Crystal record: NiAl4O7 (Cmcm)

The starting structure is that of CuB4O7 (Cmcm), with Cu replaced by Ni, and B replaced by Al.

VASP relaxed the atoms and the lattice in PBE+U, with PBE PAW potentials (O, Al, Ni_pv), a 520 eV cutoff, Gaussian smearing of 0.05 eV, U = 6.2 eV on Ni d and 4×4×4 k-points along the computed cell's own vectors. r2SCAN was run once at that geometry, with no U, from the same starting spins. The spins are collinear and spin–orbit coupling is left out, so no moment has an orbital part. An atom's moment is the part within a sphere round it, so the atoms' moments needn't add up to the cell's. In a test, such moments on V to Ni lay typically 0.2 to 0.4 μB from measured ordered moments. In a test, a search of spin orders like the one below ended with antiparallel spins for three in four known antiferromagnets, and with parallel ones for seven in eight ferromagnets.

Computing times, on virtual CPUs of a shared Intel Xeon server
Method | k-points | Work | Runs | Total CPU time
PBE+U (VASP) | 4×4×4 | 1 cell of 24 atoms, relaxed | 3 | 58 min
r2SCAN (VASP) | 4×4×4 | 1 cell of 24 atoms, fixed geometry | 1 | 52 min
A total includes any relaxation, mostly from another method's geometry, and further runs for band edges, spin states, other properties or references, whose cells and meshes can differ.

The PBE+U formation energy is against the pure elements, each relaxed by the same method but with no U on Ni. It includes the fitted corrections of Wang et al. (2021) that the Materials Project uses: −0.687 eV for each O and −2.541 eV for each Ni. In a test on known compounds, such values lay typically 0.05 eV per atom from measured enthalpies, and over 0.18 in one case of ten. It doesn't show whether the crystal is stable against other compounds.

Property | Method and value
Net spin moment of the 24-atom cell | PBE+U gives 4.00 μB, r2SCAN gives 4.00 μB
Formation energy | PBE+U gives −3.009 eV/atom
Volume | PBE+U gives 11.51 Å³ per atom

In PBE+U the state given has parallel spins, and a gap at the computed k-points. Its spins started with sizes of 3 μB on Ni. The crystal was first relaxed from a start with parallel spins, and one other pattern of signs was then tried at that geometry. The first state is the one given. The other had antiparallel spins that cancel, and lay within 1 meV per atom of Ni of it, above or below. So small a difference leaves the true order open. The relaxation kept the symmetry of the atoms and their starting spins. Any distortions of under 0.02 Å were then averaged out.

The crystal is orthorhombic (Cmcm). Its 24-atom cell in fractional coordinates:
a, b, c = 7.346, 7.346, 5.94 Å; α, β, γ = 90°, 90°, 59.54°
O 0.0192 0.9808 0.25
O 0.2115 0.2497 0.75
O 0.2497 0.2115 0.25
O 0.8138 0.4135 0.9917
O 0.8138 0.4135 0.5083
O 0.4135 0.8138 0.4917
O 0.4135 0.8138 0.0083
O 0.7503 0.7885 0.75
O 0.9808 0.0192 0.75
O 0.1862 0.5865 0.0083
O 0.5865 0.1862 0.9917
O 0.5865 0.1862 0.5083
O 0.7885 0.7503 0.25
O 0.1862 0.5865 0.4917
Al 0.045 0.7297 0.25
Al 0.3096 0.3096 0.5
Al 0.2703 0.955 0.25
Al 0.7297 0.045 0.75
Al 0.6904 0.6904 0
Al 0.6904 0.6904 0.5
Al 0.955 0.2703 0.75
Al 0.3096 0.3096 0
Ni 0.7445 0.2555 0.25
Ni 0.2555 0.7445 0.75

Spin moments in μB, in the same order of atoms:
PBE+U: 0.03 0.00 0.00 0.02 0.02 0.02 0.02 0.00 0.03 0.02 0.02 0.02 0.00 0.02 0.00 0.00 0.00 0.00 0.00 0.00 0.00 0.00 1.82 1.82
r2SCAN: 0.05 0.00 0.00 0.04 0.04 0.04 0.04 0.00 0.05 0.04 0.04 0.04 0.00 0.04 0.00 0.00 0.00 0.00 0.00 0.00 0.00 0.00 1.72 1.72